Crystal record: Sn2NbTe4 (C2/m)

Sn2NbTe4 was modelled from Ti2NbTe4 (C2/m) by replacing Ti by Sn.

How was it computed?
The geometry is from r2SCAN (VASP, 500 eV cutoff) under symmetry constraints. Values from PBEsol (GPAW) follow a separate relaxation.

Computing times, on virtual CPUs of a shared Intel Xeon server
Method | k-points | One run
r2SCAN (VASP) | 10×6×10 | not given
r2SCAN (GPAW) | 10×6×10 | 17 min on 8 CPUs
PBEsol (GPAW) | 10×6×10 | 5.3 min on 8 CPUs
TM (VASP) | 10×6×10 | not given
RPA@PBEsol (VASP) | n/a | not given
PBEsol+DMFT (w2dynamics) | 8×6×8 | not given
One run is the wall time to compute the 7-atom cell from scratch, at fixed geometry with those k-points, plus any analysis of its bands, orbitals and charges, which differs between methods. The RPA's time for a cell covers about twenty starts of its program, on the primitive cell and several k-meshes, which count as one run. DMFT's k-points and times are for primitive cells, which can have fewer atoms, and one run covers its bands and all the iterations of its loop.

A machine-learned potential finds that this structure, once disturbed, distorts and gains at least 8 meV per atom. The density of states is a broadened average over interpolated bands, and can be 20% or more from the value at the Fermi level itself.

Where are the atoms?
The crystal is monoclinic, C2/m (No. 12), with a = 16.097 Å, b = 4.031 Å, c = 7.672 Å, β = 116.9°. Its sites are Sn 4i (0.2654, 0, 0.299); Nb 2a (0, 0, 0); Te 4i (0.1043, 0, 0.413), 4i (0.3857, 0, 0.039).

What is known of its stability?
The RPA's numerical error is about 5 meV per atom in a crystal with a clear gap and 15 in one without (40 in a magnetic metal), or at times three times that, so it doesn't resolve smaller differences. In RPA@PBEsol (VASP), at the r2SCAN geometry and so with some strain energy, this crystal's formation energy from the elements is −0.210 eV/atom.

What does the calculation predict?
Method | Formation energy (eV/atom) | Volume per atom (Å³) | Density of states at E_F (states/eV per atom)
r2SCAN | −0.206 | 31.71 | 0.53
PBEsol | −0.183 | 29.23 | 0.53

It has no band gap in r2SCAN, and the states at the Fermi level are mainly Nb d. The machine-learned potential SevenNet-l3i5 has no result, as it relaxes the crystal to another structure. Dynamical mean-field theory (PBEsol+DMFT in w2dynamics; U = 3 eV and J = 0.48 eV on Nb d; a static U of 2 eV on Te p) describes the paramagnet at 600 K. Such results depend on U and J, and some true Mott insulators stay metals. The paramagnet is a Fermi liquid. It has a mass enhancement of 1.3 and no large unscreened d moment.